Relaxed structures: Pt6InAl

In Pt6InAl, every Pt atom was replaced by Ir or Au. Each began in the structure of Pt6InAl, and the atoms and the lattice relaxed within its symmetry.

Pt6InAl (P4/mmm), relaxed in SG4 (VASP):
{"group": "P4/mmm", "cell": {"a": 3.93, "c": 7.864}, "sites": [["Al", "1a", 0, 0, 0], ["In", "1b", 0, 0, 0.5], ["Pt", "1c", 0.5, 0.5, 0], ["Pt", "1d", 0.5, 0.5, 0.5], ["Pt", "4i", 0, 0.5, 0.2385]]}

Pt6InAl (P4/mmm), relaxed in WC (Quantum ESPRESSO):
{"group": "P4/mmm", "cell": {"a": 3.942, "c": 7.89}, "sites": [["Al", "1a", 0, 0, 0], ["In", "1b", 0, 0, 0.5], ["Pt", "1c", 0.5, 0.5, 0], ["Pt", "1d", 0.5, 0.5, 0.5], ["Pt", "4i", 0, 0.5, 0.2385]]}

Pt6InAl (P4/mmm), relaxed in r2SCAN+SOC (our DFT code):
{"group": "P4/mmm", "cell": {"a": 3.95, "c": 7.91}, "sites": [["Al", "1a", 0, 0, 0], ["In", "1b", 0, 0, 0.5], ["Pt", "1c", 0.5, 0.5, 0], ["Pt", "1d", 0.5, 0.5, 0.5], ["Pt", "4i", 0, 0.5, 0.2379]]}

Pt6InAl (P4/mmm), relaxed in HSE06 (our DFT code):
{"group": "P4/mmm", "cell": {"a": 3.943, "c": 7.894}, "sites": [["Al", "1a", 0, 0, 0], ["In", "1b", 0, 0, 0.5], ["Pt", "1c", 0.5, 0.5, 0], ["Pt", "1d", 0.5, 0.5, 0.5], ["Pt", "4i", 0, 0.5, 0.2375]]}

Pt6InAl (P4/mmm), relaxed in HSE12s (our DFT code):
{"group": "P4/mmm", "cell": {"a": 3.937, "c": 7.875}, "sites": [["Al", "1a", 0, 0, 0], ["In", "1b", 0, 0, 0.5], ["Pt", "1c", 0.5, 0.5, 0], ["Pt", "1d", 0.5, 0.5, 0.5], ["Pt", "4i", 0, 0.5, 0.2375]]}

Ir6InAl (P4/mmm), relaxed in PBEsol (our DFT code):
{"group": "P4/mmm", "cell": {"a": 3.881, "c": 7.754}, "sites": [["Al", "1a", 0, 0, 0], ["In", "1b", 0, 0, 0.5], ["Ir", "1c", 0.5, 0.5, 0], ["Ir", "1d", 0.5, 0.5, 0.5], ["Ir", "4i", 0, 0.5, 0.2391]]}

Ir6InAl (P4/mmm), relaxed in SG4 (VASP):
{"group": "P4/mmm", "cell": {"a": 3.881, "c": 7.751}, "sites": [["Al", "1a", 0, 0, 0], ["In", "1b", 0, 0, 0.5], ["Ir", "1c", 0.5, 0.5, 0], ["Ir", "1d", 0.5, 0.5, 0.5], ["Ir", "4i", 0, 0.5, 0.2392]]}

Ir6InAl (P4/mmm), relaxed in HSE06 (our DFT code):
{"group": "P4/mmm", "cell": {"a": 3.882, "c": 7.749}, "sites": [["Al", "1a", 0, 0, 0], ["In", "1b", 0, 0, 0.5], ["Ir", "1c", 0.5, 0.5, 0], ["Ir", "1d", 0.5, 0.5, 0.5], ["Ir", "4i", 0, 0.5, 0.2385]]}

Ir6InAl (P4/mmm), relaxed in HSE12s (our DFT code):
{"group": "P4/mmm", "cell": {"a": 3.872, "c": 7.731}, "sites": [["Al", "1a", 0, 0, 0], ["In", "1b", 0, 0, 0.5], ["Ir", "1c", 0.5, 0.5, 0], ["Ir", "1d", 0.5, 0.5, 0.5], ["Ir", "4i", 0, 0.5, 0.2384]]}

Au6InAl (P4/mmm), unstable to distortion according to a learned potential, relaxed in PBEsol (our DFT code):
{"group": "P4/mmm", "cell": {"a": 4.108, "c": 8.159}, "sites": [["Al", "1a", 0, 0, 0], ["Au", "1c", 0.5, 0.5, 0], ["Au", "1d", 0.5, 0.5, 0.5], ["Au", "4i", 0, 0.5, 0.2384], ["In", "1b", 0, 0, 0.5]]}

Au6InAl (P4/mmm), unstable to distortion according to a learned potential, relaxed in SG4 (VASP):
{"group": "P4/mmm", "cell": {"a": 4.104, "c": 8.136}, "sites": [["Al", "1a", 0, 0, 0], ["Au", "1c", 0.5, 0.5, 0], ["Au", "1d", 0.5, 0.5, 0.5], ["Au", "4i", 0, 0.5, 0.2387], ["In", "1b", 0, 0, 0.5]]}

Au6InAl (P4/mmm), unstable to distortion according to a learned potential, relaxed in WC (Quantum ESPRESSO):
{"group": "P4/mmm", "cell": {"a": 4.114, "c": 8.183}, "sites": [["Al", "1a", 0, 0, 0], ["Au", "1c", 0.5, 0.5, 0], ["Au", "1d", 0.5, 0.5, 0.5], ["Au", "4i", 0, 0.5, 0.2387], ["In", "1b", 0, 0, 0.5]]}

Au6InAl (P4/mmm), unstable to distortion according to a learned potential, relaxed in r2SCAN+SOC (our DFT code):
{"group": "P4/mmm", "cell": {"a": 4.128, "c": 8.197}, "sites": [["Al", "1a", 0, 0, 0], ["Au", "1c", 0.5, 0.5, 0], ["Au", "1d", 0.5, 0.5, 0.5], ["Au", "4i", 0, 0.5, 0.2375], ["In", "1b", 0, 0, 0.5]]}

Au6InAl (P4/mmm), unstable to distortion according to a learned potential, relaxed in HSE06 (our DFT code):
{"group": "P4/mmm", "cell": {"a": 4.127, "c": 8.3}, "sites": [["Al", "1a", 0, 0, 0], ["Au", "1c", 0.5, 0.5, 0], ["Au", "1d", 0.5, 0.5, 0.5], ["Au", "4i", 0, 0.5, 0.2378], ["In", "1b", 0, 0, 0.5]]}

Au6InAl (P4/mmm), unstable to distortion according to a learned potential, relaxed in HSE12s (our DFT code):
{"group": "P4/mmm", "cell": {"a": 4.125, "c": 8.313}, "sites": [["Al", "1a", 0, 0, 0], ["Au", "1c", 0.5, 0.5, 0], ["Au", "1d", 0.5, 0.5, 0.5], ["Au", "4i", 0, 0.5, 0.2381], ["In", "1b", 0, 0, 0.5]]}

Au6InAl (P4/mmm), held on the lattice of Pt6InAl, relaxed in r2SCAN (our DFT code):
{"group": "P4/mmm", "cell": {"a": 3.953, "c": 7.91}, "sites": [["Al", "1a", 0, 0, 0], ["Au", "1c", 0.5, 0.5, 0], ["Au", "1d", 0.5, 0.5, 0.5], ["Au", "4i", 0, 0.5, 0.2401], ["In", "1b", 0, 0, 0.5]]}

Au6InAl (P4/mmm), held on the lattice of Pt6InAl, relaxed in PBEsol (our DFT code):
{"group": "P4/mmm", "cell": {"a": 3.934, "c": 7.873}, "sites": [["Al", "1a", 0, 0, 0], ["Au", "1c", 0.5, 0.5, 0], ["Au", "1d", 0.5, 0.5, 0.5], ["Au", "4i", 0, 0.5, 0.2405], ["In", "1b", 0, 0, 0.5]]}

Au6InAl (P4/mmm), held on the lattice of Pt6InAl, relaxed in SG4 (VASP):
{"group": "P4/mmm", "cell": {"a": 3.93, "c": 7.864}, "sites": [["Al", "1a", 0, 0, 0], ["Au", "1c", 0.5, 0.5, 0], ["Au", "1d", 0.5, 0.5, 0.5], ["Au", "4i", 0, 0.5, 0.2405], ["In", "1b", 0, 0, 0.5]]}

Au6InAl (P4/mmm), held on the lattice of Pt6InAl, relaxed in HSE06 (our DFT code):
{"group": "P4/mmm", "cell": {"a": 3.942, "c": 7.896}, "sites": [["Al", "1a", 0, 0, 0], ["Au", "1c", 0.5, 0.5, 0], ["Au", "1d", 0.5, 0.5, 0.5], ["Au", "4i", 0, 0.5, 0.2404], ["In", "1b", 0, 0, 0.5]]}

Au6InAl (P4/mmm), held on the lattice of Pt6InAl, relaxed in HSE12s (our DFT code):
{"group": "P4/mmm", "cell": {"a": 3.937, "c": 7.875}, "sites": [["Al", "1a", 0, 0, 0], ["Au", "1c", 0.5, 0.5, 0], ["Au", "1d", 0.5, 0.5, 0.5], ["Au", "4i", 0, 0.5, 0.2406], ["In", "1b", 0, 0, 0.5]]}
